Relaxed structures: LiBeAs

The outermost plane of Li on both faces of a (100) film of LiBeAs was replaced by Zn, Ag or In. The film has 15 atoms in its cell. They relaxed, at the in-plane lattice that an earlier step gave it.

A (100) film of LiBeAs, about 9 Å thick (on the ordered crystal's own axes), relaxed in PBE (VASP):
15
Lattice="3.7535 0 0 0 6.2173 0 0 0 20.5046" pbc="T T F"
As 1.877 4.92 6.395
Li 1.877 2.268 6.677
Be 0 5.979 6.795
Be 1.877 6.189 8.337
As 0 1.43 8.353
Li 0 4.05 8.397
Be 0 0.011 10.252
Li 1.877 2.159 10.252
As 1.877 4.872 10.252
Li 0 4.05 12.108
As 0 1.43 12.151
Be 1.877 6.189 12.168
Be 0 5.979 13.71
Li 1.877 2.268 13.828
As 1.877 4.92 14.11

A (100) film of LiBeAs, about 9 Å thick (on the ordered crystal's own axes), with Zn for the outermost Li, relaxed in PBE (VASP):
15
Lattice="3.7535 0 0 0 6.2173 0 0 0 20.7339" pbc="T T F"
As 1.877 4.999 6.427
Zn 1.877 2.284 6.53
Be 0 6.116 6.827
Li 0 4.023 8.427
Be 1.877 6.176 8.489
As 0 1.39 8.571
Li 1.877 2.111 10.367
As 1.877 4.756 10.367
Be 0 6.087 10.367
As 0 1.39 12.163
Be 1.877 6.176 12.245
Li 0 4.023 12.307
Be 0 6.116 13.907
Zn 1.877 2.284 14.203
As 1.877 4.999 14.307

A (100) film of LiBeAs, about 9 Å thick (on the ordered crystal's own axes), with Ag for the outermost Li, relaxed in PBE (VASP):
15
Lattice="3.7535 0 0 0 6.2173 0 0 0 20.7339" pbc="T T F"
As 1.877 5.003 6.391
Ag 1.877 2.49 6.86
Be 0 6.009 6.881
Be 1.877 6.129 8.446
As 0 1.351 8.524
Li 0 3.996 8.452
Li 1.877 2.107 10.367
As 1.877 4.768 10.367
Be 0 6.099 10.367
As 0 1.351 12.21
Li 0 3.996 12.282
Be 1.877 6.129 12.288
Ag 1.877 2.49 13.874
Be 0 6.009 13.853
As 1.877 5.003 14.343

A (100) film of LiBeAs, about 9 Å thick (on the ordered crystal's own axes), with In for the outermost Li, relaxed in PBE (VASP):
15
Lattice="3.7535 0 0 0 6.2173 0 0 0 20.7339" pbc="T T F"
In 1.877 2.05 5.7
As 1.877 4.991 6.51
Be 0 6.106 6.906
Li 0 4.037 8.438
Be 1.877 0.002 8.492
As 0 1.461 8.513
Li 1.877 2.167 10.367
As 1.877 4.835 10.367
Be 0 6.201 10.367
Be 1.877 0.002 12.242
As 0 1.461 12.221
Li 0 4.037 12.295
Be 0 6.106 13.828
As 1.877 4.991 14.224
In 1.877 2.05 15.034
